Crystal record: SnPt3S4Se4 (P-3m1)

The starting structure is that of PtSe2 (P-3m1), with 1/2 of the Se replaced by S and 1/4 of the Pt replaced by Sn in one ordered arrangement.

How was it computed?
Structure relaxed by r2SCAN+D3(BJ) in our DFT code. Relaxed separately: rVV10 (our DFT code) and the machine-learned potential PET-OMat-S+D3(BJ).

Computing times, on virtual CPUs of a shared Intel Xeon server
Method | k-points | One run
r2SCAN+D3(BJ) (our DFT code) | 8×8×1 | 75 s on 1 CPU
r2SCAN+D3(BJ) (GPAW) | 8×8×1 | not given
rVV10 (our DFT code) | 8×8×1 | 36 s on 1 CPU
rSCAN (GPAW) | 8×8×1 | not given
MGGAC (VASP) | 8×8×1 | not given
HSE06+D3(BJ) (our DFT code) | 4×4×1 | 99 s on 1 CPU
HSE06+D3(BJ) (VASP) | 4×4×1 | not given
PET-OMat-S+D3(BJ) | n/a | under 1 s on 1 CPU
One run is the wall time to compute the 12-atom cell from scratch, at fixed geometry with those k-points, plus any analysis of its bands, orbitals and charges, which differs between methods. Semilocal runs correct the energies, forces and stresses of HSE06+D3(BJ) (our DFT code) and HSE06+D3(BJ) (VASP) for a coarse k-mesh, and a single run's time leaves them out.

The formation energy's elemental references include the S8 molecule.

What does the calculation predict?
Formation energy (eV/atom): r2SCAN+D3(BJ) gives −0.454, rVV10 gives −0.372, PET-OMat-S+D3(BJ) gives −0.409
Bulk modulus (GPa): rVV10 gives 49, PET-OMat-S+D3(BJ) gives 57
Shear modulus (GPa): rVV10 gives 28, PET-OMat-S+D3(BJ) gives 37

What is known of its stability?
At 0 K, rVV10 finds no imaginary vibration at the zone centre.

Where are the atoms?
data_SnPt3S4Se4
_symmetry_space_group_name_H-M 'P-3m1'
_symmetry_Int_Tables_number 164
_cell_length_a 3.658
_cell_length_b 3.658
_cell_length_c 21.628
_cell_angle_alpha 90
_cell_angle_beta 90
_cell_angle_gamma 120
loop_
_atom_site_label
_atom_site_fract_x
_atom_site_fract_y
_atom_site_fract_z
S1 0.6667 0.3333 0.0541
S2 0.6667 0.3333 0.2912
Se1 0.3333 0.6667 0.1755
Se2 0.3333 0.6667 0.4248
Sn1 0 0 0.5
Pt1 0 0 0.2358
Pt2 0 0 0

Sn has 6 Se at 2.67 Å.